Relaxed structures: Al3As2Sb

One point defect at a time was put into Al3As2Sb: Al vacancy (next to 4 As); Al-on-Sb antisite. The perfect cell has 24 atoms. Its lattice was held, and the atoms relaxed.

A neutral Al vacancy (next to 4 As) in Al3As2Sb (P3m1), 24-atom cell, relaxed in PBEsol (Quantum ESPRESSO):
{"group": "P3m1", "cell": {"a": 8.254, "c": 10.126}, "sites": [["Al", "1a", 0, 0, 0.7681], ["Al", "1c", "2/3", "1/3", 0.3995], ["Al", "3d", 0.0029, 0.5014, 0.7805], ["Al", "3d", 0.1704, 0.3407, 0.3924], ["Al", "3d", 0.3416, 0.1708, 0.0776], ["As", "1a", 0, 0, 0.0103], ["As", "1b", "1/3", "2/3", 0.3045], ["As", "3d", 0.0211, 0.5105, 0.0201], ["As", "3d", 0.3328, 0.1664, 0.3247], ["Sb", "1c", "2/3", "1/3", 0.6671], ["Sb", "3d", 0.1686, 0.3372, 0.6604]]}

A neutral Al-on-Sb antisite in Al3As2Sb (P3m1), 24-atom cell, relaxed in PBEsol (Quantum ESPRESSO):
{"group": "P3m1", "cell": {"a": 8.254, "c": 10.126}, "sites": [["Al", "1a", 0, 0, 0.4006], ["Al", "1a", 0, 0, 0.6478], ["Al", "1b", "1/3", "2/3", 0.7608], ["Al", "1c", "2/3", "1/3", 0.0867], ["Al", "3d", 0.0011, 0.5006, 0.4009], ["Al", "3d", 0.1683, 0.3365, 0.0834], ["Al", "3d", 0.3193, 0.1597, 0.7717], ["As", "1b", "1/3", "2/3", 0.0028], ["As", "1c", "2/3", "1/3", 0.3288], ["As", "3d", 0.1675, 0.3349, 0.325], ["As", "3d", 0.3341, 0.167, 0.0122], ["Sb", "3d", 0.502, 0.004, 0.6643]]}
